Crystal record: SrHfBi4Sb2 (P-4m2)

This crystal was modelled from SrHfBi6 (P4/mmm; itself made from LaIn3 by substitution) by replacing 33.3% of the Bi by Sb in an ordered pattern.

VASP relaxed the cell in PBEsol, with PBE PAW potentials (Sr_sv, Sb, Hf_pv, Bi_d), a 450 eV cutoff, Gaussian smearing of 0.1 eV. A copy was also relaxed with the machine-learned potential PET-OMat-S.

Computing times, on virtual CPUs of a shared server
Method | k-points | One run
PBEsol (VASP) | 7×7×4 | 4.6 min on 1 CPU
PET-OMat-S | n/a | under 1 s on 1 CPU
One run is the wall time to compute the 8-atom cell from scratch, at fixed geometry with those k-points, plus any analysis of its bands, orbitals and charges, which differs between methods.

A machine-learned potential finds that this structure, once disturbed, distorts and gains at least 7 meV per atom. The density of states is a broadened average over interpolated bands, and can be 20% or more from the value at the Fermi level itself.

Tetragonal, P-4m2 (No. 115), with a = 5.210 Å, c = 8.321 Å
Sr 1d (0, 0, 1/2)
Hf 1a (0, 0, 0)
Sb 2g (0, 1/2, 0.214)
Bi 1b (1/2, 1/2, 0), 2g (1/2, 0, 0.232), 1c (1/2, 1/2, 1/2)

Property | Method and value
Formation energy (eV/atom) | PBEsol gives −0.215, PET-OMat-S gives −0.147
Volume per atom (Å³) | PBEsol gives 28.23, PET-OMat-S gives 29.79
Density of states within 0.4 eV of E_F (states/eV per atom) | PBEsol gives 0.60

It has no band gap in PBEsol, and the states at the Fermi level are mainly Bi p and Hf d.

At 0 K, PET-OMat-S finds it unstable, with imaginary vibration in a supercell of 64 atoms (down to 28i cm⁻¹).